Relaxed structures: CoNi2Sn

In CoNi2Sn, every Sn atom was replaced by Ga, Ge or Pb. Each began in the structure of CoNi2Sn, and the atoms and the lattice relaxed within its symmetry.

CoNi2Sn (P4/mmm), spin-polarized, relaxed in r2SCAN (GPAW):
{"group": "P4/mmm", "cell": {"a": 3.666, "c": 3.761}, "sites": [["Co", "1a", 0, 0, 0], ["Ni", "2e", 0, 0.5, 0.5], ["Sn", "1c", 0.5, 0.5, 0]]}

CoNi2Ge (P4/mmm), spin-polarized, relaxed in r2SCAN (GPAW):
{"group": "P4/mmm", "cell": {"a": 3.498, "c": 3.618}, "sites": [["Co", "1a", 0, 0, 0], ["Ge", "1c", 0.5, 0.5, 0], ["Ni", "2e", 0, 0.5, 0.5]]}

CoNi2Ge (P4/mmm), held on the lattice of CoNi2Sn, spin-polarized, relaxed in PBEsol (VASP):
{"group": "P4/mmm", "cell": {"a": 3.646, "c": 3.734}, "sites": [["Co", "1a", 0, 0, 0], ["Ge", "1c", 0.5, 0.5, 0], ["Ni", "2e", 0, 0.5, 0.5]]}

CoNi2Ge (P4/mmm), held on the lattice of CoNi2Sn, spin-polarized, relaxed in r2SCAN (GPAW) (doubtful):
{"group": "P4/mmm", "cell": {"a": 3.666, "c": 3.761}, "sites": [["Co", "1a", 0, 0, 0], ["Ge", "1c", 0.5, 0.5, 0], ["Ni", "2e", 0, 0.5, 0.5]]}
